Relaxed structures: PbGe

In PbGe, one Ge atom in 16 was replaced by C, P or Sb. All runs used one cell of 32 atoms, in which the atoms and the lattice relaxed.

C substituting for Ge in PbGe (F-43m), 1 in 16, relaxed in PBE (Quantum ESPRESSO):
{"group": "I-43m", "cell": {"a": 12.763}, "sites": [["C", "2a", 0, 0, 0], ["Ge", "6b", 0, 0, 0.5], ["Ge", "24g", 0.001, 0.2448, 0.7552], ["Pb", "8c", 0.1089, 0.1089, 0.1089], ["Pb", "24g", 0.1239, 0.3719, 0.3719]]}

P substituting for Ge in PbGe (F-43m), 1 in 16, relaxed in PBE (Quantum ESPRESSO):
{"group": "I-43m", "cell": {"a": 12.897}, "sites": [["Ge", "6b", 0, 0, 0.5], ["Ge", "24g", 0.0024, 0.2492, 0.7508], ["P", "2a", 0, 0, 0], ["Pb", "8c", 0.1238, 0.1238, 0.1238], ["Pb", "24g", 0.1238, 0.374, 0.374]]}

Sb substituting for Ge in PbGe (F-43m), 1 in 16, relaxed in PBE (Quantum ESPRESSO):
{"group": "I-43m", "cell": {"a": 12.974}, "sites": [["Ge", "6b", 0, 0, 0.5], ["Ge", "24g", 0.0018, 0.2519, 0.7481], ["Pb", "8c", 0.1329, 0.1329, 0.1329], ["Pb", "24g", 0.1242, 0.3756, 0.3756], ["Sb", "2a", 0, 0, 0]]}
